Relaxed structures: GeSiO4

Films of GeSiO4 with (100) faces were cut to different thicknesses. Each has the bulk's composition, and bare surfaces. Indices refer to the conventional cell of the ordered crystal (Pmn21). On the tetragonal axes of the simpler crystal in which Si and Ge aren't told apart, (100) is of the type {001}. The in-plane lattice was held at the bulk's, and all atoms relaxed.

The (100) surface of GeSiO4 (Pmn21), 4.2 Å film, relaxed in PBEsol (Quantum ESPRESSO):
18
Lattice="8.6566 0 0 0 4.3037 0 0 0 15.7823" pbc="T T F"
O 2.588 1.63 5.477
O 0.044 3.102 6.217
O 6.198 0.775 6.404
Ge 7.411 1.954 6.564
Si 3.379 2.343 6.571
O 4.53 3.484 6.579
Si 5.222 0.006 7.891
O 8.598 1.05 7.891
O 3.995 1.338 7.891
O 6.721 3.027 7.891
O 2.303 3.096 7.891
Ge 0.601 3.639 7.891
Ge 7.411 1.954 9.219
Si 3.379 2.343 9.212
O 4.53 3.484 9.203
O 6.198 0.775 9.379
O 0.044 3.102 9.565
O 2.588 1.63 10.306

The (100) surface of GeSiO4 (Pmn21), 5.6 Å film, relaxed in PBEsol (Quantum ESPRESSO):
24
Lattice="8.6566 0 0 0 4.3037 0 0 0 17.1735" pbc="T T F"
O 0 3.228 5.642
O 6.4 1.01 5.704
O 2.257 1.142 5.704
O 4.328 3.228 5.774
Ge 1.137 0 6.538
Si 5.358 0 6.538
Si 3.299 2.152 6.538
Ge 7.519 2.152 6.539
O 4.328 1.076 7.298
O 0 1.076 7.434
O 2.26 3.167 7.371
O 6.396 3.288 7.371
O 0 3.228 9.739
O 6.396 1.015 9.803
O 2.26 1.136 9.803
O 4.328 3.228 9.875
Ge 1.137 0 10.635
Si 5.358 0 10.636
Si 3.299 2.152 10.636
Ge 7.519 2.152 10.635
O 4.328 1.076 11.4
O 0 1.076 11.531
O 2.257 3.162 11.469
O 6.4 3.294 11.469

The (100) surface of GeSiO4 (Pmn21), 7.0 Å film, relaxed in PBEsol (Quantum ESPRESSO):
30
Lattice="8.6566 0 0 0 4.3037 0 0 0 18.5646" pbc="T T F"
O 0.107 3.387 6.219
O 2.196 1.031 6.307
O 6.23 0.896 6.402
O 4.45 3.318 6.501
Ge 7.494 2.161 6.587
Si 3.322 2.143 6.782
Ge 1.125 0.017 7.729
Si 5.365 4.277 7.809
O 8.452 1.31 7.865
O 6.645 3.081 7.896
O 4.123 1.251 7.968
O 2.43 2.963 7.952
O 6.194 0.796 9.282
O 1.99 0.881 9.282
Si 3.276 2.133 9.282
Ge 7.54 2.159 9.282
O 4.555 3.429 9.282
O 0.245 3.487 9.282
O 4.123 1.251 10.596
O 2.43 2.963 10.613
O 8.452 1.31 10.699
O 6.645 3.081 10.669
Ge 1.125 0.017 10.835
Si 5.365 4.277 10.756
Si 3.322 2.143 11.783
Ge 7.494 2.161 11.978
O 4.45 3.318 12.064
O 6.23 0.896 12.163
O 2.196 1.031 12.257
O 0.107 3.387 12.346

The (100) surface of GeSiO4 (Pmn21), 8.3 Å film, relaxed in PBEsol (Quantum ESPRESSO):
36
Lattice="8.6566 0 0 0 4.3037 0 0 0 19.9558" pbc="T T F"
O 0.11 3.38 6.205
O 2.195 1.047 6.317
O 6.24 0.891 6.387
O 4.439 3.316 6.495
Ge 7.5 2.159 6.645
Si 3.318 2.149 6.856
Ge 1.131 0.02 7.61
Si 5.369 4.286 7.711
O 8.453 1.3 7.892
O 6.63 3.072 7.914
O 4.135 1.246 7.993
O 2.432 2.984 7.992
O 6.197 0.792 9.224
O 2 0.898 9.225
O 0.239 3.476 9.19
O 4.548 3.423 9.262
Si 3.283 2.135 9.439
Ge 7.536 2.158 9.399
Si 5.373 4.287 10.517
Ge 1.121 0.007 10.557
O 4.108 1.271 10.694
O 2.46 2.944 10.732
O 6.656 3.05 10.731
O 8.418 1.324 10.766
O 6.225 0.833 11.963
O 2.026 0.921 12.041
O 4.521 3.398 11.963
O 0.203 3.452 12.064
Si 3.288 2.134 12.244
Ge 7.525 2.172 12.346
Si 5.338 4.3 13.1
Ge 1.156 0.007 13.311
O 4.217 1.165 13.461
O 2.417 3.043 13.568
O 6.462 3.199 13.639
O 8.547 1.228 13.75
